Relaxed structures: InAlBAs3

In InAlBAs3, a fraction x of the In atoms was replaced by Ga. Every composition used one cell of 12 atoms with 2 of these sites, and the atoms and the lattice relaxed.

InAlBAs3 (Pm), relaxed in PBEsol (VASP):
{"group": "Pm", "cell": {"a": 6.799, "b": 3.859, "c": 9.634, "beta": 90.32}, "sites": [["Al", "1a", 0.331, 0, 0.3286], ["Al", "1b", 0.502, 0.5, 0.0051], ["As", "1a", 0.331, 0, 0.5804], ["As", "1a", 0.6999, 0, 0.9269], ["As", "1a", 0.9739, 0, 0.2393], ["As", "1b", 0.1299, 0.5, 0.9597], ["As", "1b", 0.5321, 0.5, 0.2561], ["As", "1b", 0.8474, 0.5, 0.5269], ["B", "1a", 0.983, 0, 0.0215], ["B", "1b", 0.8347, 0.5, 0.3121], ["In", "1a", 0.6859, 0, 0.6549], ["In", "1b", 0.1491, 0.5, 0.6887]]}

InAlBAs3 (Pm), relaxed in r2SCAN (VASP):
{"group": "Pm", "cell": {"a": 6.809, "b": 3.884, "c": 9.656, "beta": 90.31}, "sites": [["Al", "1a", 0.3326, 0, 0.329], ["Al", "1b", 0.5038, 0.5, 0.0061], ["As", "1a", 0.3306, 0, 0.5791], ["As", "1a", 0.6983, 0, 0.9277], ["As", "1a", 0.976, 0, 0.2396], ["As", "1b", 0.1331, 0.5, 0.9572], ["As", "1b", 0.5301, 0.5, 0.2559], ["As", "1b", 0.8445, 0.5, 0.5286], ["B", "1a", 0.9833, 0, 0.0219], ["B", "1b", 0.8332, 0.5, 0.3138], ["In", "1a", 0.6845, 0, 0.6552], ["In", "1b", 0.1502, 0.5, 0.6859]]}

InGaAl2B2As6 (Pm), relaxed in PBEsol (VASP):
{"group": "Pm", "cell": {"a": 6.744, "b": 3.812, "c": 9.439, "beta": 90.53}, "sites": [["Al", "1a", 0.3312, 0, 0.3283], ["Al", "1b", 0.503, 0.5, 0.9972], ["As", "1a", 0.3488, 0, 0.5845], ["As", "1a", 0.7001, 0, 0.913], ["As", "1a", 0.9701, 0, 0.244], ["As", "1b", 0.1292, 0.5, 0.962], ["As", "1b", 0.5324, 0.5, 0.2524], ["As", "1b", 0.834, 0.5, 0.5396], ["B", "1a", 0.9791, 0, 0.021], ["B", "1b", 0.8313, 0.5, 0.319], ["Ga", "1a", 0.6876, 0, 0.6511], ["In", "1b", 0.1532, 0.5, 0.6879]]}

InGaAl2B2As6 (Pm), relaxed in r2SCAN (VASP):
{"group": "Pm", "cell": {"a": 6.749, "b": 3.831, "c": 9.462, "beta": 90.46}, "sites": [["Al", "1a", 0.3323, 0, 0.3285], ["Al", "1b", 0.5046, 0.5, 0.9984], ["As", "1a", 0.3484, 0, 0.5831], ["As", "1a", 0.6984, 0, 0.9138], ["As", "1a", 0.9717, 0, 0.2442], ["As", "1b", 0.1322, 0.5, 0.9599], ["As", "1b", 0.5304, 0.5, 0.2524], ["As", "1b", 0.8325, 0.5, 0.5411], ["B", "1a", 0.9798, 0, 0.021], ["B", "1b", 0.8296, 0.5, 0.3202], ["Ga", "1a", 0.686, 0, 0.6514], ["In", "1b", 0.1541, 0.5, 0.6861]]}

GaAlBAs3 (Pm), relaxed in PBEsol (VASP):
{"group": "Pm", "cell": {"a": 6.661, "b": 3.772, "c": 9.279, "beta": 90.36}, "sites": [["Al", "1a", 0.3316, 0, 0.3355], ["Al", "1b", 0.5, 0.5, 0.9975], ["As", "1a", 0.3317, 0, 0.5973], ["As", "1a", 0.6997, 0, 0.9145], ["As", "1a", 0.9762, 0, 0.2409], ["As", "1b", 0.1297, 0.5, 0.9455], ["As", "1b", 0.5335, 0.5, 0.2574], ["As", "1b", 0.8423, 0.5, 0.5441], ["B", "1a", 0.9846, 0, 0.0143], ["B", "1b", 0.8377, 0.5, 0.3189], ["Ga", "1a", 0.6822, 0, 0.6523], ["Ga", "1b", 0.1507, 0.5, 0.6819]]}

GaAlBAs3 (Pm), relaxed in r2SCAN (VASP):
{"group": "Pm", "cell": {"a": 6.663, "b": 3.786, "c": 9.297, "beta": 90.32}, "sites": [["Al", "1a", 0.3322, 0, 0.3353], ["Al", "1b", 0.5016, 0.5, 0.9983], ["As", "1a", 0.3314, 0, 0.5957], ["As", "1a", 0.6983, 0, 0.9152], ["As", "1a", 0.9773, 0, 0.2411], ["As", "1b", 0.1326, 0.5, 0.944], ["As", "1b", 0.5313, 0.5, 0.2571], ["As", "1b", 0.8411, 0.5, 0.5458], ["B", "1a", 0.985, 0, 0.0139], ["B", "1b", 0.8361, 0.5, 0.32], ["Ga", "1a", 0.6811, 0, 0.6531], ["Ga", "1b", 0.1519, 0.5, 0.6806]]}
